Relaxed structures: KF

Hydrostatic pressure was applied to KF. The atoms and the lattice relaxed at each pressure.

KF (Fm-3m), relaxed in rSCAN (VASP):
{"group": "Fm-3m", "cell": {"a": 5.299}, "sites": [["F", "4b", 0, 0, 0.5], ["K", "4a", 0, 0, 0]]}

KF (Fm-3m), relaxed in AM05 (SIESTA):
{"group": "Fm-3m", "cell": {"a": 5.362}, "sites": [["F", "4b", 0, 0, 0.5], ["K", "4a", 0, 0, 0]]}

KF (Fm-3m), at 5 GPa, relaxed in PBEsol (Quantum ESPRESSO):
{"group": "Fm-3m", "cell": {"a": 5.099}, "sites": [["F", "4b", 0, 0, 0.5], ["K", "4a", 0, 0, 0]]}

KF (Fm-3m), at 5 GPa, relaxed in PBE (VASP):
{"group": "Fm-3m", "cell": {"a": 5.199}, "sites": [["F", "4b", 0, 0, 0.5], ["K", "4a", 0, 0, 0]]}

KF (Fm-3m), at 5 GPa, relaxed in rSCAN (VASP):
{"group": "Fm-3m", "cell": {"a": 5.118}, "sites": [["F", "4b", 0, 0, 0.5], ["K", "4a", 0, 0, 0]]}

KF (Fm-3m), at 5 GPa, relaxed in AM05 (SIESTA):
{"group": "Fm-3m", "cell": {"a": 5.154}, "sites": [["F", "4b", 0, 0, 0.5], ["K", "4a", 0, 0, 0]]}

KF (Fm-3m), at 10 GPa, relaxed in PBEsol (Quantum ESPRESSO):
{"group": "Fm-3m", "cell": {"a": 4.975}, "sites": [["F", "4b", 0, 0, 0.5], ["K", "4a", 0, 0, 0]]}

KF (Fm-3m), at 10 GPa, relaxed in PBE (VASP):
{"group": "Fm-3m", "cell": {"a": 5.062}, "sites": [["F", "4b", 0, 0, 0.5], ["K", "4a", 0, 0, 0]]}

KF (Fm-3m), at 10 GPa, relaxed in rSCAN (VASP):
{"group": "Fm-3m", "cell": {"a": 4.999}, "sites": [["F", "4b", 0, 0, 0.5], ["K", "4a", 0, 0, 0]]}

KF (Fm-3m), at 10 GPa, relaxed in AM05 (SIESTA):
{"group": "Fm-3m", "cell": {"a": 5.023}, "sites": [["F", "4b", 0, 0, 0.5], ["K", "4a", 0, 0, 0]]}

KF (Fm-3m), at 15 GPa, relaxed in PBEsol (Quantum ESPRESSO):
{"group": "Fm-3m", "cell": {"a": 4.883}, "sites": [["F", "4b", 0, 0, 0.5], ["K", "4a", 0, 0, 0]]}

KF (Fm-3m), at 15 GPa, relaxed in PBE (VASP):
{"group": "Fm-3m", "cell": {"a": 4.962}, "sites": [["F", "4b", 0, 0, 0.5], ["K", "4a", 0, 0, 0]]}

KF (Fm-3m), at 15 GPa, relaxed in rSCAN (VASP):
{"group": "Fm-3m", "cell": {"a": 4.909}, "sites": [["F", "4b", 0, 0, 0.5], ["K", "4a", 0, 0, 0]]}

KF (Fm-3m), at 15 GPa, relaxed in AM05 (SIESTA):
{"group": "Fm-3m", "cell": {"a": 4.925}, "sites": [["F", "4b", 0, 0, 0.5], ["K", "4a", 0, 0, 0]]}
